Relaxed structures: SrAl2ZrO6

In SrAl2ZrO6, every Zr atom was replaced by Ti, Hf or Pb. Each began in the structure of SrAl2ZrO6, and the atoms and the lattice relaxed within its symmetry.

SrAl2TiO6 (R32), held on the lattice of SrAl2ZrO6, relaxed in PBE (VASP):
{"group": "R32", "cell": {"a": 5.311, "c": 12.931}, "sites": [["Al", "6c", 0, 0, 0.243], ["O", "9d", 0, 0.3629, 0], ["O", "9e", 0, 0.5568, 0.5], ["Sr", "3b", 0, 0, 0.5], ["Ti", "3a", 0, 0, 0]]}
